Pt3IrSi2 (P-4m2)

This crystal was modelled from Pt3PdSi2 (C222; itself made from Pt2Si by substitution) by replacing Pd by Ir.

We optimised the atoms and lattice with plane-wave PBEsol in our DFT code, keeping the symmetry. For comparison we relaxed it with the hybrid HSE06 (our DFT code).

Computing times, on virtual CPUs of a shared AMD EPYC server
Method | k-points | One run
PBEsol (our DFT code) | 9×9×7 | 30 s on 1 CPU
r2SCAN (our DFT code) | 9×9×7 | 43 s on 1 CPU
OFR2 (VASP) | 9×9×7 | not given
HSE06 (our DFT code) | 7×7×6 | 54 s on 4 CPUs
HSE12s (our DFT code) | 7×7×6 | 60 s on 4 CPUs
One run is the wall time to compute the 6-atom cell from scratch, at fixed geometry with those k-points, plus any analysis of its bands, orbitals and charges, which differs between methods.

The plasma energy is the unscreened one, from the bands' slopes on the Fermi surface, which was sampled on a fine grid of its own, and not on the k-mesh. It is not the plasmon's energy, which is shifted by transitions between bands. Among metals that have been measured, Drude fits to optical data mostly come within 10% of such values for simple and noble metals. They are up to about 40% lower for transition metals and their compounds, and lower still for strongly correlated ones. The mean over directions is a root mean square. Spin-orbit coupling can matter with Ir and Pt: in tests on metals with 5d elements, it lowered the plasma energy by 5% typically and 17% at most. The resistivity is only the part that phonons cause in a perfect, ordered crystal, by the Boltzmann equation with harmonic phonons and no thermal expansion. In tests, half of 74 compounds measured 1.1 to 2 times r2SCAN's value, or 1.2 to 2.1 times PBEsol's, in part from their defects. A quarter measured more, carbides often several times as much, and a few about a third less than was computed. Spin-orbit coupling is left out, and can matter with Ir or Pt: in tests with Ta, W, Re, Ir and Pt, leaving it out put the resistivity 4 to 36% low. The mean over directions is the inverse of the mean conductivity, and is near a polycrystal's value. HSE06 tends to make a metal's bands too wide and its moments too large, so a GGA is often nearer to measurement.

The crystal is tetragonal (P-4m2). Its primitive cell in POSCAR format:
Pt3IrSi2
1.0
2.821 -2.821 0
2.821 2.821 0
0 0 5.6536
Si Ir Pt
2 1 3
Direct
0 0.5 0.7415
0.5 0 0.2585
0.5 0.5 0.5
0.5 0.5 0
0 0 0
0 0 0.5

At 0 K, PBEsol finds no imaginary vibration in a supercell of 108 atoms.

Method | Formation energy (eV/atom) | Volume per atom (Å³) | Resistivity from phonons at 300 K (mean over directions), in μΩ cm | Drude plasma energy (mean over directions), in eV
PBEsol | −0.751 | 15.00 | 2.72 | 6.00
HSE06 | −0.896 | 14.99 | n/a | n/a

It has no band gap in PBEsol. It has none in HSE06 or HSE12s either.